Computed properties of LaPt2PdSi2 (P-3m1)

The starting structure is a calculated one from the Alexandria database (agm004751929).

r2SCAN: meta-GGA DFT (our DFT code), gave the structure
PBEsol: plane-wave DFT (our DFT code), relaxed for itself
PET-OMAD-S: machine-learned potential, relaxed for itself

Computing times, on virtual CPUs of a shared AMD EPYC server
Method | k-points | One run
r2SCAN (our DFT code) | 11×11×6 | 62 s on 1 CPU
r2SCAN (VASP) | 11×11×6 | not given
PBEsol (our DFT code) | 11×11×6 | 39 s on 1 CPU
r2SCAN+SOC (our DFT code) | 11×11×6 | 58 s on 2 CPUs
HSE06 (our DFT code) | 10×10×6 | 96 s on 8 CPUs
HSEsol (our DFT code) | 10×10×6 | 60 s on 8 CPUs
PET-OMAD-S | n/a | under 1 s on 1 CPU
PBEsol+DMFT (w2dynamics) | 10×10×6 | not given
One run is the wall time to compute the 6-atom cell from scratch, at fixed geometry with those k-points, plus any analysis of its bands, orbitals and charges, which differs between methods. DMFT's k-points and times are for primitive cells, which can have fewer atoms, and one run covers its bands and all the iterations of its loop.

The density of states is a broadened average over interpolated bands, and can be 20% or more from the value at the Fermi level itself.

The crystal is trigonal (P-3m1). Its primitive cell in extended XYZ format, in Å:
6
Lattice="4.2135 0 0 -2.1068 3.649 0 0 0 7.0548" pbc="T T T"
Si 0 2.433 4.734
Si 2.107 1.216 2.32
Pd 0 0 3.527
La 0 0 0
Pt 0 2.433 2.12
Pt 2.107 1.216 4.935

At 0 K, PBEsol finds no imaginary vibration at the zone centre.

Property | Method and value
Formation energy (eV/atom) | r2SCAN gives −1.023, PBEsol gives −1.001, PET-OMAD-S gives −1.030
Volume per atom (Å³) | r2SCAN gives 18.08, PBEsol gives 17.67, PET-OMAD-S gives 17.68
Bulk modulus (GPa) | PBEsol gives 150, PET-OMAD-S gives 142
Density of states at E_F (states/eV per atom) | r2SCAN gives 0.41, PBEsol gives 0.42
Shear modulus (GPa) | PBEsol gives 51, PET-OMAD-S gives 44
Debye temperature from elasticity (K) | PBEsol gives 280, PET-OMAD-S gives 258
Highest phonon at Γ (cm⁻¹) | PBEsol gives 326, PET-OMAD-S gives 332

It has no band gap in r2SCAN. It has none in HSE06 or HSEsol either. Dynamical mean-field theory (PBEsol+DMFT in w2dynamics; U = 5.1 eV and J = 0.7 eV on Pd d; no 4f states) describes the paramagnet at 600 K. Such results depend on U and J. The paramagnet is a Fermi liquid. It has a mass enhancement of 1.0 and no large unscreened d moment.